Computed properties of Sc4O3Se2S (C2)

Sc4O3Se2S was modelled from Sc4O3S3 (R32; itself made from Al2O3 by substitution) by replacing 66.7% of the S by Se in an ordered pattern.

Method
PBE: plane-wave DFT (our DFT code), gave the structure
SevenNet-l3i5: machine-learned potential, relaxed for itself
LDA: plane-wave DFT (VASP), at the PBE geometry

Computing times, on virtual CPUs of a shared Intel Xeon (Granite Rapids) server
Method | k-points | One run
PBE (our DFT code) | 6×6×6 | 2.5 min on 1 CPU
LDA (VASP) | 6×6×6 | not given
SevenNet-l3i5 | n/a | under 1 s on 1 CPU
One run is the wall time to compute the 10-atom cell from scratch, at fixed geometry with those k-points, plus any analysis of its bands, orbitals and charges, which differs between methods.

The formation energy's elemental references include the S8 molecule. In PBE, the conduction edge lies off the points of symmetry and was only roughly located, which at times puts the electron mass 10% or more off.

Properties
Property | Method and value
Band gap (eV) | PBE gives 0.82, LDA gives 0.68
Formation energy (eV/atom) | PBE gives −2.373, SevenNet-l3i5 gives −2.398
Volume per atom (Å³) | PBE gives 16.97, SevenNet-l3i5 gives 17.02
Bulk modulus (GPa) | PBE gives 104, SevenNet-l3i5 gives 97
Harmonic-mean electron mass (m_e) | PBE gives 1.712
Harmonic-mean hole mass (m_e) | PBE gives 0.62
Shear modulus (GPa) | PBE gives 34, SevenNet-l3i5 gives 28
Debye temperature from elasticity (K) | PBE gives 376, SevenNet-l3i5 gives 339

In PBE the gap is indirect; the valence edge is mainly Se p and Sc d; the conduction edge is mainly Sc d.

Stability
At 0 K, PBE finds no imaginary vibration at the zone centre.

Structure
data_Sc4O3Se2S
_symmetry_space_group_name_H-M 'C2'
_symmetry_Int_Tables_number 5
_cell_length_a 10.198
_cell_length_b 5.978
_cell_length_c 6.475
_cell_angle_alpha 90
_cell_angle_beta 120.69
_cell_angle_gamma 90
loop_
_atom_site_label
_atom_site_fract_x
_atom_site_fract_y
_atom_site_fract_z
O1 0.3488 0.3489 0.0034
O2 0 0.2942 0
Se1 0.3431 0.1485 0.501
S1 0 0.2071 0.5
Sc1 0.0694 0.0023 0.2516
Sc2 0.3725 0.9996 0.1214